Relaxed structures: Sr3Au2Ga4

Films of Sr3Au2Ga4 were cut with (001) or (110) faces. Each has the bulk's composition, and bare surfaces. Indices refer to the conventional cell of the ordered crystal (C2/m). The in-plane lattice was held at the bulk's, and all atoms relaxed.

The (001) surface of Sr3Au2Ga4 (C2/m), 16.9 Å film, relaxed in r2SCAN:
18
Lattice="4.4693 0 0 -2.2346 5.8251 0 0 0 27.6941" pbc="T T F"
Sr 0 5.343 6.432
Ga 0 1.889 6.883
Au 2.235 3.079 7.526
Ga 2.235 5.72 8.712
Ga 2.235 0.975 9.597
Sr 0 3.418 9.828
Au 2.235 2.455 11.938
Sr 0 0.08 12.304
Ga 0 3.316 13.036
Ga 0 5.156 14.658
Sr 2.235 2.567 15.391
Au 0 0.192 15.756
Sr 0 5.054 17.866
Ga 0 1.672 18.097
Ga 2.235 2.752 18.982
Au 2.235 5.393 20.168
Ga 2.235 0.758 20.811
Sr 0 3.129 21.262

The (001) surface of Sr3Au2Ga4 (C2/m), 16.9 Å film, relaxed in PBEsol:
18
Lattice="4.4982 0 0 -2.2491 5.6622 0 0 0 27.6941" pbc="T T F"
Sr 0 5.125 6.545
Ga 0 1.766 7.014
Au 2.249 2.905 7.642
Ga 2.249 5.417 8.777
Ga 2.249 0.864 9.671
Sr 0 3.216 9.932
Au 2.249 2.263 12.027
Sr 2.249 5.621 12.294
Ga 0 3.123 13.099
Ga 0 5.112 14.595
Sr 2.249 2.614 15.4
Au 0 0.31 15.667
Sr 0 5.019 17.762
Ga 0 1.709 18.023
Ga 2.249 2.819 18.917
Au 2.249 5.33 20.052
Ga 2.249 0.807 20.68
Sr 0 3.11 21.149

The (110) surface of Sr3Au2Ga4 (C2/m), 8.3 Å film, relaxed in r2SCAN:
18
Lattice="8.9722 0.1896 0 -1.6426 6.0205 0 0 0 20.4614" pbc="T T F"
Sr 5.533 0.628 6.739
Au 2.471 0.627 7.391
Ga 0.255 1.929 7.414
Ga 3.638 3.063 7.662
Ga 1.386 4.236 8.001
Sr 7.183 4.482 8.172
Ga 7.628 1.273 9.255
Au 5.214 2.34 9.668
Sr 1.964 1.639 10.237
Sr 3.612 5.193 10.225
Au 0.362 4.492 10.794
Ga 6.92 5.749 11.206
Sr 7.366 2.54 12.289
Ga 4.19 2.597 12.46
Ga 1.938 3.77 12.8
Ga 5.321 4.904 13.048
Au 4.748 0.185 13.07
Sr 1.686 0.184 13.723

The (110) surface of Sr3Au2Ga4 (C2/m), 8.3 Å film, relaxed in PBEsol:
18
Lattice="8.8836 -0.0003 0 -1.7499 5.8359 0 0 0 20.4614" pbc="T T F"
Sr 5.56 0.736 6.923
Au 2.458 0.813 7.271
Ga 0.175 2.013 7.33
Ga 3.695 3.146 7.8
Sr 7.054 4.451 7.87
Ga 1.331 4.231 8.049
Ga 7.68 1.447 9.475
Au 5.273 2.525 9.889
Sr 1.992 1.349 10.122
Sr 3.392 5.122 10.339
Au 0.111 3.947 10.573
Ga 6.587 5.024 10.987
Ga 4.053 2.241 12.412
Sr 7.213 2.02 12.592
Ga 1.689 3.325 12.661
Ga 5.209 4.459 13.132
Au 2.926 5.658 13.19
Sr -0.176 5.735 13.539
